Relaxed structures: Li2TaNbO6

In Li2TaNbO6, a fraction x of the Li atoms was replaced by Na. Every composition used one cell of 10 atoms with 2 of these sites, and the atoms and the lattice relaxed.

NaLiTaNbO6 (R3), relaxed in PBE (VASP):
{"group": "R3", "cell": {"a": 5.389, "c": 13.938}, "sites": [["Li", "3a", 0, 0, 0.7877], ["Na", "3a", 0, 0, 0.2651], ["Nb", "3a", 0, 0, 0.5006], ["O", "9b", 0.0637, 0.3363, 0.0712], ["O", "9b", 0.0955, 0.7532, 0.5687], ["Ta", "3a", 0, 0, 0.0035]]}

Na2TaNbO6 (R3), relaxed in PBE (VASP):
{"group": "R3", "cell": {"a": 5.544, "c": 13.825}, "sites": [["Na", "3a", 0, 0, 0.239], ["Na", "3a", 0, 0, 0.7382], ["Nb", "3a", 0, 0, 0.4966], ["O", "9b", 0.0023, 0.5618, 0.7589], ["O", "9b", 0.003, 0.4394, 0.2588], ["Ta", "3a", 0, 0, 0.9969]]}
